Relaxed structures: SrGa2Al2

Films of SrGa2Al2 with (010) faces were cut to different thicknesses. Each has the bulk's composition, and bare surfaces. Indices refer to the conventional cell of the ordered crystal (C2/m). On the tetragonal axes of the simpler crystal in which Al and Ga aren't told apart, (010) is of the type {100}. The in-plane lattice was held at the bulk's, and all atoms relaxed.

The (010) surface of SrGa2Al2 (C2/m), 4.4 Å film, relaxed in PBEsol (GPAW):
20
Lattice="11.7743 0.0014 0 -3.2469 8.2248 0 0 0 15.2032" pbc="T T F"
Al 1.234 0.468 6.373
Ga 8.329 1.013 6.42
Ga 0.199 7.213 6.42
Al 7.294 7.758 6.373
Sr 5.104 2.035 6.493
Ga 8.946 3.594 6.504
Ga -0.419 4.632 6.504
Sr 3.424 6.191 6.493
Al 1.782 3.108 6.554
Al 6.746 5.118 6.554
Al 2.482 1.005 8.65
Al 6.045 7.221 8.65
Ga 7.092 0.52 8.699
Sr 10.934 2.079 8.71
Sr -2.407 6.147 8.71
Ga 1.436 7.706 8.699
Ga 7.709 3.101 8.783
Al 3.03 3.645 8.83
Al 5.497 4.581 8.83
Ga 0.818 5.125 8.783

The (010) surface of SrGa2Al2 (C2/m), 6.6 Å film, relaxed in PBEsol (GPAW):
30
Lattice="11.7743 0.0014 0 -3.2469 8.2248 0 0 0 17.4064" pbc="T T F"
Al 1.237 0.469 6.324
Al 7.29 7.758 6.324
Ga 8.403 1.049 6.435
Ga 8.952 3.607 6.382
Ga -0.425 4.619 6.382
Ga 0.124 7.177 6.435
Sr 5.079 2.007 6.51
Al 1.68 3.066 6.485
Al 6.847 5.16 6.485
Sr 3.448 6.219 6.51
Ga 7.101 0.506 8.703
Al 2.406 1.008 8.703
Sr 10.919 2.069 8.703
Ga 7.743 3.155 8.703
Al 3.049 3.645 8.703
Al 5.479 4.581 8.703
Ga 0.785 5.071 8.703
Sr -2.392 6.157 8.703
Al 6.122 7.218 8.703
Ga 1.426 7.72 8.703
Sr 5.079 2.007 10.896
Al 1.68 3.066 10.922
Al 6.847 5.16 10.922
Sr 3.448 6.219 10.896
Ga 8.403 1.049 10.972
Ga 8.952 3.607 11.024
Ga -0.425 4.619 11.024
Ga 0.124 7.177 10.972
Al 1.237 0.469 11.082
Al 7.29 7.758 11.082

The (010) surface of SrGa2Al2 (C2/m), 8.8 Å film, relaxed in PBEsol (GPAW):
40
Lattice="11.7743 0.0014 0 -3.2469 8.2248 0 0 0 19.6095" pbc="T T F"
Al 1.232 0.473 6.297
Al 7.295 7.754 6.297
Ga 8.418 1.051 6.431
Ga 8.944 3.612 6.413
Ga -0.417 4.614 6.413
Ga 0.109 7.175 6.431
Sr 5.086 2.022 6.502
Al 1.688 3.06 6.474
Al 6.839 5.166 6.474
Sr 3.441 6.205 6.502
Al 2.472 1.026 8.628
Al 6.055 7.2 8.628
Ga 7.087 0.484 8.656
Sr 10.93 2.078 8.7
Ga 7.67 3.107 8.696
Al 3.057 3.641 8.683
Al 5.471 4.586 8.683
Ga 0.857 5.119 8.696
Sr -2.403 6.148 8.7
Ga 1.44 7.742 8.656
Al 1.207 0.473 10.927
Ga 8.368 1.007 10.913
Sr 5.108 2.037 10.91
Sr 3.42 6.189 10.91
Ga 0.159 7.219 10.913
Al 7.32 7.754 10.927
Al 1.792 3.087 10.982
Ga 8.951 3.631 10.953
Ga -0.423 4.595 10.953
Al 6.736 5.139 10.982
Al 2.575 1.053 13.136
Sr -0.822 2.091 13.108
Sr 9.35 6.135 13.108
Al 5.952 7.173 13.136
Ga 7.094 0.502 13.196
Ga 7.62 3.064 13.179
Ga 0.908 5.162 13.179
Ga 1.434 7.724 13.196
Al 3.031 3.641 13.313
Al 5.496 4.586 13.313
